Relaxed structures from a DFT study of interstitial Cu in BeO (P63mc)

They can include metastable forms and reference structures, such as a clean host or a free molecule. Learned potentials proposed many of the starting structures, and made any amorphous part.

A periodic cell (Be52CuO52, charge -1), relaxed in r2SCAN with forces of up to 0.26 eV/Å left:
105
Lattice="6.7271 6.991 0 -2.6908 9.3213 0 4.0363 2.3303 8.741" pbc="T T T"
Be 0.014 1.497 0.029
Be 1.347 3.853 0.02
Be 2.616 6.197 0.021
Be 4.018 8.575 0.017
Be 0.024 10.883 0.004
Be 2.687 10.863 0.006
Be 1.347 13.218 0.013
Be 0.008 6.17 0.054
Be 1.428 8.548 0.061
Be -1.104 8.604 0.101
Be 5.423 10.766 0.052
Be 4.096 12.953 0.094
Be 5.048 6.383 0.271
Be 3.957 14.791 1.554
O 1.342 3.859 1.68
O 4.024 3.895 1.657
O -0.009 6.173 1.69
O 2.645 6.195 1.676
O 1.372 8.545 1.71
O 4.03 8.548 1.666
O 6.734 8.512 1.684
O -1.294 8.571 1.683
O 5.398 10.818 1.696
O 0 10.874 1.666
O 2.687 10.879 1.661
O 4.05 13.13 1.679
O 5.222 6.282 1.826
Be 2.69 3.098 2.199
Be 1.328 5.415 2.226
Be -0.019 7.726 2.192
Be 2.704 7.748 2.2
Be -1.345 10.089 2.232
Be 1.348 10.095 2.192
Be 4.044 10.081 2.191
Be 6.732 10.069 2.232
Be 5.382 12.389 2.239
Be 2.678 12.457 2.184
Be 3.967 5.426 2.29
Be 5.369 7.797 2.282
O -0.062 7.703 3.779
O 2.716 7.733 3.81
O 1.346 10.091 3.833
O 4.052 10.073 3.802
O 2.675 12.495 3.771
O 2.688 3.095 3.855
O 1.333 5.418 3.872
O 3.995 5.423 3.903
O 5.399 7.779 3.885
O 8.082 7.764 3.869
O 6.736 10.081 3.877
O 5.362 12.389 3.868
O 4.018 14.766 3.951
Be 1.303 8.426 4.225
Be 2.76 10.955 4.227
Be 1.34 3.872 4.409
Be 4.028 3.884 4.397
Be 2.679 6.214 4.446
Be 5.4 6.191 4.393
Be 4.045 8.527 4.387
Be 6.733 8.535 4.418
Be 5.363 10.845 4.428
Be -0.005 10.867 4.365
Be 6.696 13.168 4.388
Be 4.031 13.253 4.362
Be 5.334 15.502 4.363
O 1.207 8.349 5.749
O 2.779 11.075 5.749
O 4.027 3.89 6.045
O 4.095 8.493 5.987
Be 1.545 9.973 5.989
O 6.696 13.144 6.035
O 4.054 13.224 6.049
O 2.677 6.206 6.07
O 5.369 6.2 6.068
O 6.751 8.531 6.056
O 5.371 10.842 6.061
O 8.076 10.848 6.05
O 5.375 15.536 6.055
O 6.782 17.83 6.053
Be 2.711 12.457 6.501
Be 6.697 14.711 6.499
Be 2.701 3.096 6.579
Be 4.015 5.447 6.582
Be 5.38 7.744 6.562
Be 8.085 7.75 6.579
Be 2.64 7.944 6.643
Be 3.846 10.024 6.644
Be 6.704 10.087 6.582
Be 5.361 12.381 6.568
Be 8.078 12.427 6.572
Be 4.035 14.759 6.558
O 2.395 9.482 7.162
Cu 7.841 17.217 8.119
O 4.067 5.363 8.244
O 6.739 5.429 8.231
O 5.359 7.735 8.228
O 7.981 7.777 8.242
O 6.754 10.088 8.242
O 9.374 10.145 8.241
O 2.73 12.399 8.198
O 5.397 12.425 8.239
O 8.058 12.417 8.233
O 6.743 14.74 8.196
O 2.746 7.587 8.335
O 4.2 10.102 8.358

A periodic cell (Be52CuO52, charge -2, net moment 1 μB), relaxed in r2SCAN with forces of up to 0.19 eV/Å left:
105
Lattice="6.7271 6.991 0 -2.6908 9.3213 0 4.0363 2.3303 8.741" pbc="T T T"
Be 2.683 6.197 0.049
Be -1.365 8.536 0.034
Be 1.345 8.527 0.036
Be 4.067 8.554 0.05
Be -0.003 10.852 0.015
Be 2.68 10.868 0.002
Be 5.393 10.875 0.002
Be 1.323 13.183 0.002
Be 4.024 13.177 0.008
Be 1.353 3.852 0.062
Be -0.019 6.199 0.072
O 4.028 3.845 1.647
O 5.382 6.138 1.595
O 4.051 8.536 1.644
O 6.725 8.512 1.615
O 2.667 10.859 1.625
O 5.388 10.853 1.627
O 1.378 3.825 1.68
O -0.041 6.209 1.724
O 2.726 6.212 1.693
O -1.361 8.524 1.659
O 1.337 8.525 1.668
O -0.003 10.84 1.658
O 4.026 13.16 1.65
Be 5.378 7.694 2.131
Be 6.751 10.079 2.146
Be 2.694 3.064 2.211
Be 1.352 5.422 2.176
Be 4.03 5.403 2.188
Be -0.013 7.748 2.226
Be 2.706 7.755 2.243
Be -1.364 10.074 2.212
Be 1.34 10.067 2.205
Be 4.022 10.088 2.164
Be 2.683 12.399 2.191
Be 5.376 12.383 2.238
Be 4.035 14.711 2.182
O 5.383 7.564 3.669
O 3.959 10.139 3.732
O 6.839 10.145 3.706
O 2.703 3.067 3.85
O 1.351 5.428 3.834
O 4 5.365 3.809
O 2.632 7.721 3.816
O 8.068 7.727 3.82
O 1.328 10.071 3.842
O 2.682 12.408 3.833
O 4.063 14.674 3.801
O -0.025 7.743 3.853
O 5.386 12.369 3.856
Be 5.378 6.105 4.312
Be 2.696 6.234 4.346
Be 6.544 8.627 4.347
Be 4.034 3.844 4.374
Be 1.372 3.889 4.35
Be 1.357 8.503 4.376
Be 5.403 10.547 4.371
Be -0.032 10.831 4.383
Be 2.679 10.846 4.361
Be 4.067 13.13 4.372
Be 6.709 13.16 4.361
Be 5.353 15.523 4.361
Be 4.374 8.671 4.497
O 5.373 5.826 5.886
Be 5.621 9.225 5.865
O 4.015 3.818 6.025
O 2.707 6.234 6.022
O 1.223 8.517 6.033
O 3.603 8.75 5.963
O 7.157 8.867 5.974
O 2.662 10.931 6.032
O 8.181 10.998 6.037
O 4.084 13.11 6.033
O 6.72 13.188 6.038
O 5.326 15.526 6.022
O 6.799 17.833 6.032
O 5.442 10.828 6.149
Be 2.719 3.07 6.544
Be 4.018 5.365 6.531
Be 1.354 10.067 6.544
Be 4.024 14.684 6.538
Be 6.663 14.749 6.545
Be 2.597 7.779 6.551
Be 8.098 7.779 6.55
Be 2.688 12.429 6.552
Be 5.402 12.388 6.576
Be 8.108 12.492 6.555
Cu 5.231 7.51 6.671
Be 3.889 10.108 6.659
Be 6.991 10.239 6.711
O 4.032 5.409 8.204
O 6.717 5.402 8.211
O 8.06 7.74 8.208
O 2.67 7.756 8.224
O 9.415 10.07 8.206
O 2.69 12.413 8.212
O 5.382 12.409 8.231
O 8.078 12.435 8.215
O 6.702 14.744 8.207
O 8.078 17.06 8.207
O 4.01 10.099 8.274
O 6.773 10.119 8.283
O 5.362 7.739 8.577
Be 4.039 3.861 8.734
Be 9.411 8.499 8.722

A periodic cell (Be112CuO112, charge +2, net moment 1 μB), relaxed in r2SCAN:
225
Lattice="-1.3454 11.6517 -4.3705 -9.4179 6.991 4.3705 9.4179 -2.3303 8.741" pbc="T T T"
O -1.346 8.549 -2.737
O -2.698 10.866 -2.721
O 0.006 10.862 -2.721
O -4.039 13.203 -2.72
Be -1.35 10.096 -2.193
Be -2.709 12.39 -2.178
O -2.696 7.797 -0.583
O -0.003 7.808 -0.567
O 0.001 3.111 -0.544
O -1.332 5.427 -0.505
O -4.044 10.107 -0.542
O -1.351 10.104 -0.538
O 1.346 10.1 -0.537
O -5.38 12.436 -0.537
O -2.693 12.424 -0.53
O -6.713 14.765 -0.539
Be -1.425 3.812 -0.17
Be 0.021 6.313 -0.171
Be -2.767 6.254 -0.102
Be -0.001 1.518 -0.004
Be -4.056 8.564 -0.021
Be -1.365 8.565 -0.026
Be 1.359 8.566 -0.007
Be -5.385 10.883 -0.006
Be -2.699 10.871 0.002
Be -0.001 10.866 0.004
Be 2.687 10.876 0.006
Be -6.723 13.21 -0.008
Be -4.038 13.194 0.01
Be -1.342 13.16 0.043
Be -8.067 15.535 -0.01
Be -9.42 17.853 -0.002
Be -0.073 4.697 1.242
O -2.96 6.366 1.472
O -1.281 3.802 1.59
O -4.028 3.896 1.638
O 1.25 3.934 1.631
O -5.452 6.218 1.64
O 0.101 6.194 1.588
O -1.355 8.522 1.639
O 1.343 8.54 1.65
O -4.081 8.596 1.641
O -5.388 10.891 1.647
O -6.727 13.212 1.648
O -8.063 15.537 1.641
O 0.007 1.503 1.659
O 2.732 6.227 1.657
O -6.741 8.549 1.651
O 4.034 8.546 1.659
O -8.074 10.878 1.656
O -2.693 10.871 1.653
O -0.004 10.861 1.653
O 2.682 10.872 1.654
O -9.422 13.21 1.655
O -4.037 13.202 1.657
O -1.343 13.188 1.669
O -5.374 15.538 1.655
Be -4.151 5.451 2.146
Be -2.765 7.854 2.147
Be -8.064 12.436 2.136
Be -9.417 14.79 2.138
Be 1.361 0.735 2.195
Be -2.732 3.071 2.192
Be 2.732 3.078 2.2
Be 4.075 5.437 2.195
Be -5.41 7.776 2.174
Be 0.009 7.816 2.194
Be 2.71 7.794 2.198
Be -6.713 10.093 2.15
Be -4.051 10.126 2.183
Be -1.35 10.103 2.188
Be 1.344 10.103 2.192
Be 4.029 10.097 2.187
Be -5.383 12.434 2.181
Be -2.692 12.421 2.199
Be -0.001 12.414 2.199
Be -4.043 14.743 2.222
Be -6.724 14.763 2.18
Be -8.068 17.085 2.181
Be -0.007 2.919 2.302
Be 1.501 5.53 2.303
Cu -1.691 5.641 2.472
O 1.345 0.766 3.84
O 4.029 0.776 3.831
O -2.667 3.115 3.832
O 2.675 3.109 3.822
O 5.373 3.107 3.831
O -6.724 5.436 3.836
O -4.004 5.443 3.822
O 4.039 5.436 3.836
O -2.682 7.732 3.823
O 0.002 7.737 3.834
O -8.073 7.766 3.84
O -5.381 7.762 3.831
O 2.69 7.763 3.844
O 5.378 7.765 3.838
O -6.707 10.084 3.822
O -4.034 10.091 3.837
O -1.349 10.076 3.836
O 1.338 10.086 3.839
O 4.027 10.089 3.839
O -8.078 12.42 3.823
O -5.385 12.423 3.838
O -2.694 12.417 3.843
O -0.006 12.414 3.843
O -6.733 14.754 3.839
O 0.004 3.077 3.871
O 1.368 5.442 3.871
O -4.047 14.748 3.858
O -1.273 5.392 4.171
Be -8.01 10.836 4.214
Be 2.687 1.542 4.377
Be 5.371 1.553 4.364
Be -4.029 3.881 4.377
Be 1.355 3.872 4.413
Be 4.036 3.886 4.37
Be -5.389 6.214 4.369
Be 2.727 6.226 4.412
Be 5.386 6.215 4.369
Be -6.723 8.524 4.364
Be -4.044 8.543 4.371
Be -1.342 8.535 4.381
Be 1.353 8.546 4.384
Be 4.036 8.542 4.377
Be 6.722 8.534 4.368
Be 5.361 10.847 4.365
Be -5.362 10.875 4.366
Be -2.687 10.868 4.375
Be -0.005 10.865 4.376
Be 2.68 10.868 4.371
Be -6.7 13.216 4.366
Be -4.029 13.198 4.381
Be -1.347 13.193 4.385
Be 1.331 13.197 4.372
Be -5.381 15.533 4.384
Be -2.694 15.525 4.388
Be -1.332 3.818 4.491
Be -2.732 6.234 4.512
Be 0.061 6.23 4.493
O 6.718 -0.783 6.021
O 2.681 1.549 6.019
O 5.363 1.547 6.006
O 1.338 3.88 6.038
O 4.02 3.881 6.009
O 6.724 3.879 6.021
O -5.38 6.213 6.016
O 2.696 6.215 6.039
O 5.373 6.213 6.013
O -4.039 8.541 6.018
O -1.347 8.532 6.027
O 1.343 8.545 6.029
O 4.031 8.545 6.024
O -6.738 8.552 6.018
O -5.4 10.872 6.019
O -2.694 10.863 6.024
O -0.004 10.865 6.025
O 2.688 10.876 6.022
O -4.026 13.197 6.029
O -1.345 13.194 6.031
O 1.34 13.199 6.022
O -2.697 15.53 6.034
O -1.342 3.844 6.099
O -2.708 6.222 6.092
O 0.032 6.228 6.101
Be 6.691 0.76 6.515
Be 5.356 3.098 6.524
Be 8.066 3.11 6.51
Be 6.721 5.453 6.522
Be 4.021 0.771 6.554
Be 0.007 3.083 6.603
Be 2.683 3.098 6.563
Be -4.051 5.43 6.59
Be -1.335 5.427 6.6
Be 1.362 5.432 6.601
Be 4.036 5.433 6.556
Be -5.377 7.76 6.558
Be -2.694 7.781 6.59
Be 0.006 7.779 6.593
Be 2.69 7.77 6.566
Be 5.372 7.763 6.55
Be -4.031 10.092 6.556
Be -1.346 10.093 6.558
Be 1.343 10.099 6.558
Be 4.023 10.091 6.556
Be -2.683 12.419 6.559
Be -0.002 12.419 6.556
Be 2.677 12.422 6.553
Be -4.035 14.756 6.561
Be -1.355 14.75 6.558
O 8.067 -1.552 8.212
O 4.021 0.768 8.206
O 6.685 0.754 8.178
O 0 3.093 8.233
O 2.676 3.098 8.205
O 5.351 3.092 8.159
O -4.048 5.43 8.223
O -1.347 5.431 8.231
O 1.349 5.429 8.233
O 4.034 5.434 8.205
O -2.694 7.771 8.224
O -0.002 7.775 8.233
O 2.689 7.77 8.213
O -1.348 10.096 8.212
O 1.347 10.101 8.212
O -2.692 12.425 8.207
O 0.004 12.427 8.208
O -1.349 14.759 8.208
Be 5.346 1.552 8.717
Be 4.005 3.882 8.722
Be -2.696 6.206 8.746
Be -0.001 6.208 8.749
Be 2.688 6.213 8.742
Be -1.351 8.547 8.741
Be 1.348 8.548 8.735
Be -2.695 10.875 8.731
Be -0.001 10.877 8.725
Be -1.346 13.206 8.727
Be 1.338 3.874 8.758
O 1.326 3.88 10.403
O -0.007 6.213 10.401
O -1.357 8.544 10.406
Be 2.653 3.099 10.926
Be -1.355 5.429 10.924
Be 1.337 5.43 10.923
Be -0.002 7.758 10.881

A periodic cell (Be52CuO52, charge -4, net moment 1 μB), relaxed in r2SCAN with forces of up to 0.19 eV/Å left:
105
Lattice="6.7271 6.991 0 -2.6908 9.3213 0 4.0363 2.3303 8.741" pbc="T T T"
Be 0.042 1.57 0.022
Be 0.041 10.888 0.006
Be 1.406 13.188 0.001
Be 1.391 3.892 0.064
Be 2.729 6.225 0.068
Be 5.439 6.211 0.059
Be 4.087 8.543 0.086
Be 5.409 10.887 0.055
O 0.115 5.982 1.324
O 1.444 8.659 1.448
O -1.355 8.771 1.4
O 3.936 13.151 1.517
O 4.196 8.607 1.636
O 6.776 8.576 1.65
O 0.068 10.904 1.649
O 1.389 3.808 1.661
O 4.036 3.906 1.678
O 2.708 6.228 1.686
O 5.414 6.226 1.679
O 2.732 10.873 1.659
O 5.42 10.9 1.678
Be -0.064 7.636 1.804
Be -1.286 10.126 2.149
Be 2.709 12.432 2.14
Be 2.714 3.124 2.192
Be 4.051 5.479 2.206
Be 5.409 7.784 2.181
Be 1.4 10.081 2.158
Be 4.096 10.081 2.17
Be 6.769 10.126 2.185
Be 5.433 12.592 2.177
Be 4.234 14.716 2.229
Be 1.281 5.726 2.34
Be 2.066 7.621 2.491
O 5.518 14.04 2.72
Cu 0.184 7.627 3.737
O 8.085 7.815 3.824
O 1.496 10.187 3.839
O 2.779 12.473 3.828
O 2.775 3.037 3.858
O 1.442 5.207 3.936
O 4.03 5.438 3.862
O 2.883 7.78 3.929
O 5.443 7.782 3.86
O 6.775 10.042 3.867
O 4.09 10.07 3.858
O 5.413 12.21 4.011
O 3.911 14.856 3.997
Be 4.094 3.884 4.346
Be 2.798 10.939 4.349
Be 4.182 13.267 4.349
Be 1.432 3.743 4.402
Be 2.664 6.205 4.404
Be 5.33 6.241 4.418
Be 4.138 8.545 4.367
Be 6.777 8.527 4.37
Be 0.078 10.795 4.352
Be 5.422 10.762 4.426
Be 1.586 8.663 4.461
Be 5.299 15.601 4.472
Be 6.79 12.844 4.554
Be 6.766 14.732 5.813
O 4.075 3.886 6.01
O 4.11 8.532 6.045
O 6.791 8.532 6.029
O 2.761 10.909 6.017
O 4.097 13.225 6.037
O 6.782 17.843 6.026
O 2.711 6.184 6.053
O 5.365 6.214 6.072
O 1.49 8.608 6.081
O 5.436 10.804 6.085
O 8.145 10.799 6.068
O 6.789 13.038 6.15
O 5.333 15.596 6.119
Be 4.081 10.079 6.55
Be 2.752 12.47 6.52
Be 2.757 3.073 6.582
Be 4.055 5.437 6.588
Be 2.726 7.744 6.556
Be 5.456 7.753 6.553
Be 8.127 7.763 6.619
Be 1.396 10.104 6.572
Be 6.794 10.058 6.591
Be 5.413 12.41 6.582
Be 8.126 12.376 6.635
Be 4.064 14.769 6.596
O 2.702 7.73 8.147
O 5.489 7.741 8.142
O 2.73 12.498 8.126
O 4.062 5.447 8.225
O 6.75 5.439 8.232
O 4.066 10.089 8.156
O 6.798 10.08 8.201
O 9.486 10.088 8.217
O 5.392 12.443 8.184
O 8.123 12.412 8.247
O 8.099 17.103 8.175
O 8.122 7.79 8.257
O 6.714 14.737 8.263
Be 4.09 8.459 8.58
Be 2.7 10.94 8.633
Be 5.46 10.9 8.67
Be 6.756 13.24 8.728
Be 8.029 15.493 8.68

A periodic cell (Be52CuO52, net moment 1 μB), relaxed in r2SCAN:
105
Lattice="6.7271 6.991 0 -2.6908 9.3213 0 4.0363 2.3303 8.741" pbc="T T T"
Be 0.025 6.211 0.006
Be 5.37 6.216 0.009
Be -1.307 8.524 0.013
Be 5.413 10.842 0
Be 4.184 13.104 0.236
O 1.343 3.893 1.62
O 4.055 3.896 1.622
O 2.684 6.227 1.646
O 4.035 8.547 1.629
O 6.724 8.541 1.617
O 1.349 8.554 1.638
O 0.004 10.885 1.626
O 2.694 10.884 1.627
O 5.401 10.864 1.644
O 0 6.216 1.658
O 5.379 6.226 1.658
O -1.321 8.546 1.657
O 4.061 13.151 1.762
Be 2.694 3.135 2.135
Be -1.354 10.097 2.144
Be 1.353 5.443 2.173
Be 4.035 5.454 2.174
Be 0.01 7.774 2.186
Be 2.69 7.777 2.179
Be 5.38 7.776 2.177
Be 1.344 10.102 2.172
Be 4.052 10.091 2.163
Be 6.744 10.084 2.172
Be 2.677 12.422 2.203
Be 5.418 12.393 2.237
Be 4.041 14.769 2.183
O 2.695 3.173 3.743
O 1.345 5.454 3.815
O 4.035 5.455 3.816
O -0.006 7.765 3.833
O 2.688 7.778 3.827
O 5.371 7.775 3.82
O 8.032 7.758 3.756
O 1.341 10.105 3.825
O 4.064 10.087 3.79
O 6.744 10.095 3.82
O 2.685 12.449 3.814
O 4.024 14.763 3.815
O 5.39 12.411 3.852
Be -0.1 10.951 4.25
Be 4.032 3.902 4.339
Be 2.764 10.906 4.322
Be 6.728 13.188 4.342
Be 5.358 15.552 4.315
Be 1.346 3.905 4.356
Be 2.693 6.221 4.357
Be 5.374 6.227 4.355
Be 1.342 8.543 4.368
Be 4.033 8.548 4.359
Be 6.717 8.543 4.377
Be 5.402 10.856 4.373
Be 4.038 13.219 4.36
O 8.983 8.85 5.763
O 3.017 11.027 5.907
O 4.042 3.909 5.988
O 2.708 6.195 6.012
O 5.365 6.223 6.007
O 1.333 8.331 6.032
O 4.009 8.543 6.015
O 6.649 8.536 6.02
O 5.434 10.858 6.014
O 8.033 10.984 6.01
O 6.69 13.163 5.991
O 4.067 13.266 6.01
O 5.337 15.528 5.954
Cu 1.272 10.646 6.196
Be 6.611 14.646 6.377
Be 2.616 3.204 6.511
Be 4.043 5.436 6.535
Be 5.362 7.774 6.546
Be 8.11 7.786 6.536
Be 4.098 10.094 6.547
Be 6.744 10.095 6.536
Be 5.369 12.398 6.531
Be 2.753 12.478 6.532
Be 8.064 12.464 6.547
Be 4.018 14.789 6.529
Be 2.719 7.719 6.555
Be 7.459 16.14 7.313
O 4.05 5.419 8.188
O 6.738 5.447 8.189
O 2.723 7.735 8.237
O 5.374 7.767 8.204
O 8.031 7.79 8.233
O 4.06 10.09 8.205
O 6.734 10.108 8.199
O 9.419 10.09 8.18
O 2.705 12.411 8.19
O 5.395 12.444 8.189
O 8.079 12.446 8.204
O 6.772 14.832 8.166
O 8.129 16.954 8.473
Be 4.043 3.867 8.711
Be 5.381 6.217 8.722
Be 6.708 8.562 8.736
Be 5.396 10.881 8.729
Be 8.074 10.871 8.727
Be 4.044 13.211 8.724
Be 6.739 13.2 8.726
Be 5.356 15.571 8.739

A periodic cell (Be52CuO52, charge +3, net moment 2 μB), relaxed in HSE06:
105
Lattice="6.7271 6.991 0 -2.6908 9.3213 0 4.0363 2.3303 8.741" pbc="T T T"
Be 1.367 3.894 0.021
Be 0.029 6.178 0.017
Be 2.69 6.226 0.018
Be 1.403 8.553 0.023
Be 4.006 8.588 0.05
Be 2.696 10.883 0.027
Be 5.371 10.895 0.018
Be 1.348 13.193 0.025
Be 0.041 10.901 0.059
Be 4.027 13.171 0.054
Cu 6.581 7.087 0.678
O -1.377 8.574 1.631
O 1.351 3.877 1.667
O 4.042 3.901 1.677
O 0.006 6.222 1.658
O 2.706 6.222 1.66
O 1.35 8.551 1.668
O 4.049 8.553 1.685
O 0.005 10.883 1.703
O 2.696 10.884 1.679
O 5.393 10.878 1.655
O 4.038 13.212 1.686
O 5.423 6.265 1.88
O 6.717 8.495 1.884
Be 2.699 3.127 2.21
Be 1.356 5.441 2.195
Be 4.01 5.44 2.203
Be 0.076 7.728 2.223
Be 2.696 7.772 2.208
Be 1.37 10.1 2.212
Be 4.046 10.117 2.209
Be 6.726 10.141 2.2
Be 2.691 12.427 2.209
Be 5.399 12.422 2.208
Be -1.269 10.154 2.343
Be 4.031 14.671 2.332
Be 5.287 7.835 2.418
O 1.352 5.448 3.837
O 0.006 7.77 3.84
O 2.694 7.779 3.848
O 6.737 10.107 3.847
O 2.711 3.108 3.91
O 4.044 5.443 3.874
O 8.105 7.765 3.933
O 1.353 10.103 3.876
O 4.05 10.103 3.853
O 2.698 12.439 3.875
O 5.394 12.429 3.85
O 4.062 14.745 3.906
O 5.359 7.792 3.968
Be 4.062 3.909 4.328
Be 2.72 10.871 4.346
Be 1.327 3.915 4.355
Be 2.679 6.235 4.367
Be 5.398 6.224 4.41
Be 1.353 8.532 4.372
Be 4.011 8.563 4.431
Be 6.719 8.576 4.41
Be 0.026 10.867 4.371
Be 5.395 10.883 4.381
Be 4.069 13.19 4.401
Be 6.734 13.201 4.385
Be 5.404 15.508 4.413
O 2.675 6.249 6.016
O 5.414 6.237 6.039
O 1.344 8.546 6.033
O 6.713 8.571 6.039
O 2.729 10.861 6.015
O 5.403 10.885 6.034
O 8.061 10.904 6.012
O 4.055 13.192 6.049
O 6.733 13.214 6.04
O 5.38 15.5 6.039
O 4.025 8.547 6.061
O 4.06 3.913 6.15
O 9.42 8.535 6.153
Be 2.638 3.158 6.352
Be 4.039 5.628 6.494
Be 7.923 7.676 6.499
Be 1.445 10.052 6.459
Be 4.104 10.078 6.538
Be 2.785 12.375 6.46
Be 2.683 7.784 6.583
Be 5.378 7.79 6.581
Be 6.727 10.119 6.576
Be 5.412 12.428 6.582
Be 8.065 12.46 6.57
Be 4.04 14.738 6.586
Be 6.731 14.747 6.583
Be 4.063 4.026 7.846
Be 9.321 8.471 7.846
O 4.039 5.515 8.149
O 9.415 10.116 8.14
O 6.727 5.418 8.235
O 8.027 7.733 8.151
O 2.681 7.794 8.233
O 5.399 7.764 8.227
O 4.129 10.063 8.192
O 6.766 10.108 8.227
O 2.674 12.404 8.203
O 5.381 12.431 8.24
O 8.08 12.435 8.224
O 6.734 14.772 8.235
O 8.094 17.13 8.198
Be 2.888 10.769 8.655

A periodic cell (Be52CuO52, charge +2, net moment 1 μB), relaxed in HSE06:
105
Lattice="6.7271 6.991 0 -2.6908 9.3213 0 4.0363 2.3303 8.741" pbc="T T T"
Be 1.362 3.889 0.023
Be 0.026 6.185 0.024
Be 2.692 6.227 0.019
Be 1.393 8.553 0.028
Be 4.013 8.582 0.016
Be 2.692 10.888 0.027
Be 5.37 10.894 0.018
Be 1.348 13.202 0.027
Be 4.026 13.193 0.05
Be 0.021 10.895 0.051
Cu 6.52 7.112 0.687
O 1.354 3.871 1.667
O 4.045 3.897 1.677
O 0.02 6.209 1.662
O 2.715 6.217 1.66
O -1.284 8.522 1.682
O 1.372 8.547 1.67
O 4.061 8.547 1.669
O 0.01 10.876 1.696
O 2.701 10.883 1.676
O 5.397 10.872 1.654
O 4.046 13.211 1.684
O 5.416 6.242 1.912
O 6.73 8.504 1.904
Be 2.701 3.118 2.208
Be 1.363 5.436 2.191
Be 4.042 5.447 2.216
Be 0.058 7.741 2.221
Be 2.709 7.769 2.201
Be 1.37 10.095 2.207
Be 4.052 10.108 2.2
Be 6.731 10.103 2.205
Be 2.697 12.432 2.207
Be 5.406 12.42 2.204
Be -1.277 10.119 2.325
Be 4.056 14.695 2.319
Be 5.308 7.819 2.413
O 1.356 5.45 3.833
O 2.703 7.778 3.848
O 2.709 3.103 3.901
O 4.037 5.434 3.893
O 0.022 7.762 3.858
O 8.109 7.758 3.935
O 1.357 10.101 3.872
O 4.05 10.102 3.85
O 6.733 10.114 3.856
O 2.7 12.438 3.872
O 5.396 12.428 3.85
O 4.072 14.742 3.912
O 5.359 7.792 3.973
Be 1.324 3.915 4.347
Be 4.059 3.901 4.348
Be 2.718 10.872 4.349
Be 2.684 6.231 4.368
Be 5.4 6.219 4.401
Be 1.359 8.531 4.375
Be 4.017 8.563 4.431
Be 6.725 8.574 4.397
Be 0.025 10.864 4.375
Be 5.394 10.883 4.382
Be 4.069 13.193 4.399
Be 6.738 13.203 4.383
Be 5.413 15.505 4.412
O 2.674 6.25 6.018
O 5.413 6.238 6.04
O 1.349 8.546 6.035
O 6.714 8.572 6.036
O 2.725 10.863 6.013
O 5.39 10.886 6.036
O 8.039 10.918 5.982
O 4.055 13.194 6.047
O 6.728 13.217 6.041
O 5.381 15.503 6.042
O 4.062 3.915 6.128
O 9.418 8.53 6.133
O 4.025 8.552 6.065
Be 2.613 3.173 6.373
Be 4.041 5.608 6.488
Be 7.94 7.687 6.493
Be 1.442 10.056 6.485
Be 2.783 12.377 6.488
Be 2.684 7.785 6.588
Be 5.38 7.791 6.58
Be 4.087 10.086 6.554
Be 6.72 10.122 6.566
Be 5.406 12.43 6.584
Be 8.06 12.461 6.564
Be 4.04 14.741 6.585
Be 6.732 14.752 6.584
Be 4.038 4.006 7.863
Be 9.322 8.505 7.857
O 9.351 10.155 8.017
O 4.035 5.51 8.145
O 8.028 7.742 8.147
O 6.727 5.424 8.234
O 2.682 7.794 8.235
O 5.397 7.766 8.227
O 4.108 10.073 8.204
O 6.749 10.11 8.218
O 2.675 12.412 8.193
O 5.379 12.434 8.239
O 8.07 12.446 8.218
O 6.732 14.776 8.234
O 8.085 17.132 8.194
Be 2.868 10.788 8.731

A periodic cell (Be52CuO52, charge +1), relaxed in HSE06:
105
Lattice="6.7271 6.991 0 -2.6908 9.3213 0 4.0363 2.3303 8.741" pbc="T T T"
Be 1.374 3.914 0.012
Be 0.024 6.215 0.01
Be 2.707 6.231 0.01
Be 1.387 8.557 0.016
Be 4.039 8.572 0.006
Be 0.039 10.896 0.017
Be 2.704 10.89 0.016
Be 5.391 10.895 0.012
Be 1.36 13.213 0.013
Be 4.051 13.195 0.004
Cu 6.208 6.691 0.673
O 1.361 3.897 1.662
O 4.04 3.897 1.663
O 0.011 6.224 1.654
O 2.703 6.219 1.656
O -1.319 8.542 1.67
O 4.057 8.55 1.664
O 1.369 8.551 1.662
O 6.745 8.573 1.674
O 0.016 10.884 1.67
O 2.703 10.887 1.664
O 5.391 10.891 1.656
O 4.045 13.225 1.662
Be 2.703 3.117 2.193
Be 1.354 5.453 2.19
O 5.324 6.185 2.151
Be 0.031 7.764 2.198
Be 2.709 7.767 2.198
Be -1.312 10.113 2.213
Be 1.364 10.104 2.193
Be 4.05 10.114 2.193
Be 6.737 10.133 2.196
Be 2.696 12.442 2.194
Be 5.396 12.438 2.196
Be 3.986 5.416 2.288
Be 5.325 7.807 2.356
Be 4.037 14.692 2.359
O 1.345 5.453 3.837
O 0.021 7.769 3.838
O 2.712 7.77 3.845
O 4.048 10.112 3.841
O 6.738 10.116 3.836
O 2.705 12.444 3.842
O 5.395 12.431 3.847
O 2.695 3.097 3.862
O 3.982 5.414 3.938
O 5.381 7.834 3.944
O 8.082 7.774 3.864
O 1.352 10.108 3.858
O 4.091 14.729 3.946
Be 0.006 10.876 4.346
Be 2.717 10.895 4.347
Be 1.342 3.91 4.351
Be 4.049 3.885 4.383
Be 2.678 6.219 4.408
Be 5.378 6.217 4.367
Be 1.365 8.531 4.351
Be 4.026 8.574 4.416
Be 6.73 8.582 4.389
Be 5.395 10.886 4.373
Be 4.061 13.185 4.415
Be 6.735 13.209 4.377
Be 5.415 15.522 4.388
O 4.075 3.903 6.019
O 5.398 6.231 6.037
O 1.362 8.522 5.993
O 6.715 8.572 6.021
O 2.737 10.89 5.994
O 5.403 10.886 6.027
O 8.066 10.913 5.993
O 6.734 13.217 6.032
O 5.391 15.516 6.021
O 2.693 6.228 6.053
O 9.421 8.547 6.107
O 4.031 8.561 6.053
O 4.056 13.196 6.051
Be 2.7 3.249 6.45
Be 1.474 10.039 6.44
Be 4.058 5.474 6.547
Be 7.942 7.695 6.471
Be 2.719 12.436 6.547
Be 2.703 7.767 6.577
Be 5.372 7.779 6.566
Be 4.079 10.108 6.553
Be 6.739 10.123 6.562
Be 5.403 12.434 6.575
Be 8.072 12.458 6.571
Be 4.035 14.747 6.565
Be 6.741 14.756 6.563
Be 9.345 8.504 7.752
O 8.041 7.749 8.118
O 9.407 10.192 8.067
O 8.148 17.035 8.061
O 6.743 5.445 8.219
O 4.063 5.479 8.206
O 2.707 7.777 8.224
O 5.402 7.785 8.216
O 4.088 10.107 8.207
O 6.757 10.112 8.214
O 2.729 12.447 8.201
O 5.404 12.436 8.225
O 8.081 12.448 8.223
O 6.741 14.775 8.216
Be 4.101 3.99 8.706
Be 2.811 10.878 8.707
